Relaxed structures: Ta3S2

Biaxial strain was applied to Ta3S2 in the (100) plane. Positive strain is tensile. The atoms and the rest of the lattice relaxed, so that the only stress is the imposed one.

Ta3S2 (Aem2), -3% biaxial strain in the (100) plane, relaxed in PBE:
{"group": "Aem2", "cell": {"a": 7.651, "b": 16.868, "c": 5.478}, "sites": [["S", "8d", 0.1699, 0.0387, 0.1266], ["S", "8d", 0.4157, 0.1126, 0.6264], ["Ta", "4c", 0.003, 0.25, 0.2583], ["Ta", "4c", 0.3455, 0.25, 0.52], ["Ta", "8d", 0.1057, 0.1068, 0.509], ["Ta", "8d", 0.2833, 0.1657, 0.0038]]}

Ta3S2 (Aem2), -1.5% biaxial strain in the (100) plane, relaxed in PBE:
{"group": "Aem2", "cell": {"a": 7.585, "b": 17.129, "c": 5.562}, "sites": [["S", "8d", 0.171, 0.0395, 0.1284], ["S", "8d", 0.4158, 0.1147, 0.6282], ["Ta", "4c", 0.0041, 0.25, 0.2568], ["Ta", "4c", 0.3447, 0.25, 0.5208], ["Ta", "8d", 0.1054, 0.1072, 0.5073], ["Ta", "8d", 0.2822, 0.1662, 0.0023]]}

Ta3S2 (Aem2), +1.5% biaxial strain in the (100) plane, relaxed in PBE:
{"group": "Aem2", "cell": {"a": 7.471, "b": 17.651, "c": 5.732}, "sites": [["S", "8d", 0.1721, 0.0422, 0.3669], ["S", "8d", 0.4156, 0.1187, 0.8693], ["Ta", "4c", 0.0064, 0.25, 0.2462], ["Ta", "4c", 0.343, 0.25, 0.9773], ["Ta", "8d", 0.1043, 0.1089, 0.9956], ["Ta", "8d", 0.2803, 0.1675, 0.5015]]}

Ta3S2 (Aem2), +3% biaxial strain in the (100) plane, relaxed in PBE:
{"group": "Aem2", "cell": {"a": 7.424, "b": 17.912, "c": 5.817}, "sites": [["S", "8d", 0.1719, 0.0446, 0.3634], ["S", "8d", 0.4155, 0.1207, 0.8686], ["Ta", "4c", 0.0076, 0.25, 0.2484], ["Ta", "4c", 0.3421, 0.25, 0.9775], ["Ta", "8d", 0.1034, 0.1108, 0.9963], ["Ta", "8d", 0.2796, 0.1684, 0.5038]]}

Ta3S2 (Aem2), +3% biaxial strain in the (100) plane, other dimensions held, relaxed in PBE:
{"group": "Aem2", "cell": {"a": 7.525, "b": 17.912, "c": 5.817}, "sites": [["S", "8d", 0.1696, 0.0452, 0.3639], ["S", "8d", 0.4144, 0.121, 0.8695], ["Ta", "4c", 0.0067, 0.25, 0.2481], ["Ta", "4c", 0.3403, 0.25, 0.9779], ["Ta", "8d", 0.1034, 0.1114, 0.9954], ["Ta", "8d", 0.2792, 0.1686, 0.5032]]}
